Crystal record: InGa2B2N5 (I-4m2)

This crystal was derived from InGa2B2P5 (I-4m2; itself made from GaP by substitution) by replacing P by N.

The geometry is from PBEsol (VASP, 520 eV cutoff) under symmetry constraints. Single-point runs followed with the hybrid PBE0 (VASP). Values from the machine-learned potential PET-MAD-S 1.6 and LAK (VASP) follow a separate relaxation.

Computing times, on virtual CPUs of a shared server
Method | k-points | Work | Runs | Total CPU time
PBEsol (VASP) | 7×7×7 or 8×8×8 | 4 cells of 10 atoms, relaxed, some with phonons, elastic constants and permittivity | 83 | 7.6 h
LAK (VASP) | 7×7×7 or 8×8×8 | 4 cells of 10 atoms, relaxed | 38 | 3.5 h
PBE0 (VASP) | 4×4×4 | 4 cells of 10 atoms, fixed geometry | 4 | 7.2 h
PET-MAD-S 1.6 | n/a | 4 cells of 10 atoms, relaxed, some with phonons and elastic constants | 135 | 1.3 min
This crystal was computed as one of a series. A total includes any relaxation, mostly from another method's geometry, and further runs for band edges, spin states, other properties or references, whose cells and meshes can differ.

data_InGa2B2N5
_symmetry_space_group_name_H-M 'I-4m2'
_symmetry_Int_Tables_number 119
_cell_length_a 2.925
_cell_length_b 2.925
_cell_length_c 22.336
_cell_angle_alpha 90
_cell_angle_beta 90
_cell_angle_gamma 90
loop_
_atom_site_label
_atom_site_fract_x
_atom_site_fract_y
_atom_site_fract_z
B1 0 0 0.1036
N1 0 0.5 0.0681
N2 0.5 0 0.1406
N3 0 0.5 0.25
Ga1 0 0 0.3042
In1 0 0 0.5

In has 4 N at 2.11 Å; Ga has 4 N at 1.90 to 1.91 Å; B has 4 N at 1.66 to 1.68 Å.

Band gap (eV): PBEsol gives 1.63, PBE0 gives 3.67, LAK gives 2.18
Formation energy (eV/atom): PBEsol gives −0.397, PET-MAD-S 1.6 gives −0.396, LAK gives −0.345
Volume per atom (Å³): PBEsol gives 9.56, PET-MAD-S 1.6 gives 9.57, LAK gives 9.91
Mean static permittivity: PBEsol gives 14.3
Bulk modulus (GPa): PBEsol gives 228, PET-MAD-S 1.6 gives 231
Harmonic-mean electron mass (m_e): PBEsol gives 0.275, LAK gives 0.288
Harmonic-mean hole mass (m_e): PBEsol gives 0.46, LAK gives 0.51

In PBEsol the gap is direct; the valence edge is mainly N p.

At 0 K, PBEsol finds no imaginary vibration at the zone centre.